Relaxed structures: MoSn2S6

In MoSn2S6, every Sn atom was replaced by V, Nb or Hf. Each began in the structure of MoSn2S6, and the atoms and the lattice relaxed within its symmetry.

MoSn2S6 (R-3), relaxed in rVV10 (our DFT code):
{"group": "R-3", "cell": {"a": 6.49, "c": 16.555}, "sites": [["Mo", "3a", 0, 0, 0], ["S", "18f", 0.0009, 0.6932, 0.0853], ["Sn", "6c", 0, 0, 0.3329]]}

MoSn2S6 (R-3), relaxed in r2SCAN+rVV10 (our DFT code):
{"group": "R-3", "cell": {"a": 6.339, "c": 16.954}, "sites": [["Mo", "3a", 0, 0, 0], ["S", "18f", 0.0004, 0.6882, 0.0823], ["Sn", "6c", 0, 0, 0.3331]]}

MoSn2S6 (R-3), relaxed in vdW-DF-cx (SIESTA):
{"group": "R-3", "cell": {"a": 6.411, "c": 16.146}, "sites": [["Mo", "3a", 0, 0, 0], ["S", "18f", 0.0014, 0.6947, 0.0877], ["Sn", "6c", 0, 0, 0.3326]]}

MoV2S6 (R-3), relaxed in r2SCAN+rVV10 (our DFT code):
{"group": "R-3", "cell": {"a": 5.527, "c": 17.729}, "sites": [["Mo", "3a", 0, 0, 0], ["S", "18f", 0.0003, 0.3422, 0.9164], ["V", "6c", 0, 0, 0.3336]]}

MoV2S6 (R-3), relaxed in vdW-DF-cx (SIESTA):
{"group": "R-3", "cell": {"a": 5.496, "c": 17.373}, "sites": [["Mo", "3a", 0, 0, 0], ["S", "18f", 0.0005, 0.3419, 0.9131], ["V", "6c", 0, 0, 0.3337]]}

MoNb2S6 (R-3), unstable to distortion according to a learned potential, relaxed in rVV10 (our DFT code):
{"group": "R-3", "cell": {"a": 5.819, "c": 17.789}, "sites": [["Mo", "3a", 0, 0, 0], ["Nb", "6c", 0, 0, 0.3335], ["S", "18f", 0, 0.6695, 0.9125]]}

MoNb2S6 (R-3), unstable to distortion according to a learned potential, relaxed in r2SCAN+rVV10 (our DFT code):
{"group": "R-3", "cell": {"a": 5.754, "c": 17.769}, "sites": [["Mo", "3a", 0, 0, 0], ["Nb", "6c", 0, 0, 0.3334], ["S", "18f", 0, 0.3302, 0.9136]]}

MoNb2S6 (R-3), unstable to distortion according to a learned potential, relaxed in vdW-DF-cx (SIESTA):
{"group": "R-3", "cell": {"a": 5.697, "c": 17.451}, "sites": [["Mo", "3a", 0, 0, 0], ["Nb", "6c", 0, 0, 0.3334], ["S", "18f", 0, 0.3304, 0.0895]]}

MoHf2S6 (R-3), spin-polarized, relaxed in r2SCAN+rVV10 (our DFT code):
{"group": "R-3", "cell": {"a": 6.13, "c": 17.483}, "sites": [["Hf", "6c", 0, 0, 0.3333], ["Mo", "3a", 0, 0, 0], ["S", "18f", 0.0002, 0.6745, 0.0833]]}

MoHf2S6 (R-3), spin-polarized, relaxed in vdW-DF-cx (SIESTA) (doubtful):
{"group": "R-3", "cell": {"a": 6.013, "c": 17.192}, "sites": [["Hf", "6c", 0, 0, 0.3332], ["Mo", "3a", 0, 0, 0], ["S", "18f", 0.0005, 0.6759, 0.0872]]}

MoV2S6 (R-3), held on the lattice of MoSn2S6, spin-polarized, relaxed in rVV10 (our DFT code):
{"group": "R-3", "cell": {"a": 6.491, "c": 16.558}, "sites": [["Mo", "3a", 0, 0, 0], ["S", "18f", 0.0002, 0.675, 0.7434], ["V", "6c", 0, 0, 0.3165]]}

MoV2S6 (R-3), held on the lattice of MoSn2S6, spin-polarized, relaxed in r2SCAN+rVV10 (our DFT code):
{"group": "R-3", "cell": {"a": 6.342, "c": 16.978}, "sites": [["Mo", "3a", 0, 0, 0], ["S", "18f", 0.0008, 0.6622, 0.925], ["V", "6c", 0, 0, 0.3182]]}

MoV2S6 (R-3), held on the lattice of MoSn2S6, spin-polarized, relaxed in vdW-DF-cx (SIESTA):
{"group": "R-3", "cell": {"a": 6.414, "c": 16.118}, "sites": [["Mo", "3a", 0, 0, 0], ["S", "18f", 0.0004, 0.3287, 0.7452], ["V", "6c", 0, 0, 0.3206]]}
